Relaxed structures: Pd2Si

In Pd2Si, one Pd atom in 18 (4-fold site) was replaced by Mg or Al. All runs used one cell of 27 atoms, in which the atoms and the lattice relaxed.

Mg substituting for Pd (4-fold site) in Pd2Si (P31m), 1 in 18, relaxed in r2SCAN:
27
Lattice="-6.5863 -0.021 -3.4276 3.3113 5.6935 -3.4276 3.2735 -5.6698 -3.4244" pbc="T T T"
Pd -0.822 -1.55 -8.6
Pd 1.753 -0.063 -8.6
Mg -0.857 1.484 -8.612
Pd -2.51 0.065 -6.973
Pd 1.198 2.206 -6.973
Pd -1.949 3.376 -7.033
Pd 1.334 -2.311 -6.825
Si 0.11 -0.191 -6.808
Pd -2.076 -3.411 -6.726
Pd 3.992 0.092 -6.726
Pd -0.843 1.46 -5.256
Pd -4.78 0.088 -5.204
Si -3.219 1.899 -5.216
Si -0.035 3.737 -5.216
Pd 2.313 4.183 -5.204
Si -0.022 -3.818 -5.051
Si 3.317 -1.89 -5.051
Si -3.214 -1.718 -5.144
Si 3.095 1.924 -5.144
Pd 2.406 -4.168 -4.986
Pd -0.832 -1.516 -5.047
Pd 1.729 -0.037 -5.047
Si -0.053 0.092 -3.38
Pd -2.574 0.198 -3.436
Pd 1.116 2.328 -3.436
Pd 1.307 -2.263 -3.248
Si 0.092 -0.16 -0.11

Mg substituting for Pd (4-fold site) in Pd2Si (P31m), 1 in 18, relaxed in PBEsol:
27
Lattice="-6.5833 -0.0141 -3.3654 3.3039 5.6943 -3.3654 3.2788 -5.6791 -3.3641" pbc="T T T"
Mg -0.86 1.49 -8.522
Pd -0.813 -1.55 -8.44
Pd 1.749 -0.071 -8.44
Pd -2.494 0.084 -6.856
Pd 1.174 2.202 -6.856
Pd -1.947 3.373 -6.917
Pd 1.333 -2.308 -6.677
Si 0.098 -0.169 -6.684
Pd -1.981 -3.448 -6.63
Pd 3.976 -0.008 -6.63
Si -3.208 -1.718 -5.079
Pd -4.755 0.092 -5.125
Pd -0.854 1.479 -5.147
Si -3.223 1.917 -5.11
Si 3.092 1.919 -5.079
Si -0.048 3.75 -5.11
Pd 2.298 4.164 -5.125
Pd 2.404 -4.165 -4.852
Si -0.019 -3.816 -4.928
Si 3.314 -1.892 -4.928
Pd -0.845 -1.508 -4.95
Pd 1.729 -0.022 -4.95
Pd -2.575 0.207 -3.353
Pd 1.108 2.334 -3.353
Si -0.063 0.108 -3.305
Pd 1.291 -2.237 -3.205
Si 0.11 -0.191 -0.126

Al substituting for Pd (4-fold site) in Pd2Si (P31m), 1 in 18, relaxed in r2SCAN:
27
Lattice="-6.5828 -0.0315 -3.4209 3.3186 5.6851 -3.4209 3.2673 -5.6592 -3.4269" pbc="T T T"
Pd -0.841 -1.564 -8.59
Pd 1.775 -0.053 -8.59
Al -0.867 1.502 -8.552
Pd -2.484 0.117 -6.98
Pd 1.141 2.21 -6.98
Pd -1.933 3.349 -7.011
Pd 1.318 -2.283 -6.842
Si 0.093 -0.161 -6.811
Pd -2.215 -3.4 -6.694
Pd 4.052 0.219 -6.694
Pd -4.783 0.059 -5.179
Pd -0.844 1.463 -5.206
Si -3.232 1.876 -5.165
Si -0.008 3.737 -5.165
Pd 2.34 4.172 -5.179
Pd 2.409 -4.173 -5.077
Si -0.019 -3.82 -5.129
Si 3.318 -1.894 -5.129
Si -3.22 -1.731 -5.106
Pd -0.82 -1.543 -5.062
Pd 1.746 -0.061 -5.062
Si 3.109 1.923 -5.106
Si -0.022 0.038 -3.395
Pd -2.567 0.113 -3.44
Pd 1.186 2.279 -3.44
Pd 1.349 -2.337 -3.23
Si 0.066 -0.114 -0.08

Al substituting for Pd (4-fold site) in Pd2Si (P31m), 1 in 18, relaxed in PBEsol:
27
Lattice="-6.6007 -0.0148 -3.3312 3.3132 5.709 -3.3312 3.2896 -5.6978 -3.3349" pbc="T T T"
Al -0.902 1.563 -8.353
Pd -0.849 -1.598 -8.346
Pd 1.808 -0.064 -8.346
Pd -2.483 0.117 -6.802
Pd 1.14 2.209 -6.802
Pd -1.959 3.393 -6.813
Si -3.216 5.57 -6.728
Pd 1.32 -2.287 -6.65
Si 0.081 -0.141 -6.642
Pd -2.159 -3.463 -6.523
Pd 4.079 0.139 -6.523
Pd -0.865 1.498 -5.068
Si -0.011 -3.83 -4.986
Si 3.323 -1.906 -4.986
Si -3.222 -1.721 -5.002
Pd -4.78 0.068 -5.04
Si -3.252 1.894 -5.014
Si 3.101 1.93 -5.002
Si -0.015 3.763 -5.014
Pd 2.331 4.173 -5.04
Pd 2.412 -4.178 -4.915
Pd -0.835 -1.548 -4.939
Pd 1.758 -0.051 -4.939
Si -0.027 0.046 -3.299
Pd -2.557 0.105 -3.338
Pd 1.188 2.267 -3.338
Pd 1.331 -2.305 -3.174
